Relaxed structures: Zn2SiO4

In Zn2SiO4, one Si atom in 4 was replaced by As, Se or Nb. All runs used one cell of 28 atoms, in which the atoms and the lattice relaxed.

Zn2SiO4 (Imma), relaxed in PBEsol (VASP):
{"group": "Imma", "cell": {"a": 5.753, "b": 11.524, "c": 8.396}, "sites": [["O", "4e", 0, 0.25, 0.214], ["O", "4e", 0, 0.25, 0.716], ["O", "8h", 0, 0.0113, 0.7438], ["O", "16j", 0.2375, 0.123, 0.5078], ["Si", "8h", 0, 0.1205, 0.6172], ["Zn", "4a", 0, 0, 0], ["Zn", "4e", 0, 0.25, 0.9692], ["Zn", "8g", 0.25, 0.1259, 0.25]]}

As substituting for Si in Zn2SiO4 (Imma), 1 in 4, spin-polarized, relaxed in PBEsol (VASP):
28
Lattice="-5.7578 0 0 -2.8789 5.9159 -4.1725 -2.8789 -5.9471 -4.2147" pbc="T T T"
Zn -10.053 -1.612 -6.314
Zn -7.22 -1.612 -6.314
O -5.758 -0.231 -6.308
O -8.637 0.161 -6.313
O -8.637 -3.013 -5.984
As -5.758 1.379 -5.324
Zn -8.637 2.985 -4.443
Zn -8.637 -0.036 -4.195
O -7.155 1.451 -4.215
O -4.361 1.451 -4.215
O -7.118 4.474 -4.23
O -4.397 4.474 -4.23
Zn -2.879 5.902 -4.173
O -7.143 -4.474 -4.102
O -4.373 -4.474 -4.102
O -7.126 -1.451 -4.131
O -4.389 -1.451 -4.131
Zn -2.879 -2.949 -3.94
Si -5.758 -4.492 -3.196
Si -5.758 -1.444 -3.209
O -5.758 -2.965 -2.397
O -2.879 2.885 -2.404
O -5.758 -0.171 -2.147
Zn -4.318 1.47 -2.054
Zn -1.44 1.47 -2.054
O -2.879 -0.03 -2
O -2.879 -2.698 -1.944
Si -2.879 -1.337 -0.986

Se substituting for Si in Zn2SiO4 (Imma), 1 in 4, relaxed in PBEsol (VASP):
28
Lattice="-5.7353 0 0 -2.8677 6.0595 -4.1313 -2.8677 -6.0729 -4.15" pbc="T T T"
Zn -5.735 -0.024 -8.251
Si -8.603 1.487 -7.254
Zn -10.013 -1.698 -6.23
Zn -7.193 -1.698 -6.23
O -8.603 0.227 -6.209
O -5.735 -0.328 -6.146
O -8.603 -3.102 -5.899
Se -5.735 1.362 -5.372
Zn -8.603 3.104 -4.434
O -7.066 1.436 -4.214
O -4.404 1.436 -4.214
O -7.102 -1.487 -4.092
O -4.369 -1.487 -4.092
Zn -2.868 -0.059 -4.137
O -7.092 4.638 -4.15
O -4.379 4.638 -4.15
O -7.132 -4.556 -4.013
O -4.339 -4.556 -4.013
Zn -2.868 -2.995 -3.837
Si -5.735 -1.475 -3.167
O -2.868 2.9 -2.454
O -5.735 -3.015 -2.352
O -5.735 -0.195 -2.118
O -2.868 0.06 -1.952
Zn -4.314 1.502 -2.026
Zn -1.421 1.502 -2.026
O -2.868 -2.577 -1.94
Si -2.868 -1.297 -0.974

Nb substituting for Si in Zn2SiO4 (Imma), 1 in 4, spin-polarized, relaxed in PBEsol (VASP):
28
Lattice="-5.8342 0 0 -2.9171 5.892 -4.1538 -2.9171 -5.9641 -4.2528" pbc="T T T"
O -5.834 -0.235 -6.418
Zn -10.183 -1.637 -6.346
Zn -7.32 -1.637 -6.346
O -8.751 0.134 -6.326
O -5.834 3.125 -6.063
O -8.751 -3.046 -6.014
Nb -5.834 1.296 -5.295
Zn -8.751 2.977 -4.4
O -7.209 -1.457 -4.155
O -4.459 -1.457 -4.155
Zn -2.917 -0.078 -4.162
O -7.354 1.445 -4.201
O -4.315 1.445 -4.201
O -7.204 4.443 -4.229
O -4.465 4.443 -4.229
O -7.233 -4.486 -4.128
O -4.435 -4.486 -4.128
Zn -2.917 -2.982 -3.97
Si -5.834 -4.5 -3.239
Si -5.834 -1.459 -3.229
O -5.834 -2.976 -2.429
O -2.917 2.917 -2.338
O -5.834 -0.176 -2.175
O -2.917 -0.057 -2.007
Zn -4.354 1.48 -2.047
Zn -1.48 1.48 -2.047
Si -2.917 -1.356 -0.992
Zn -5.834 -0.026 -0.071
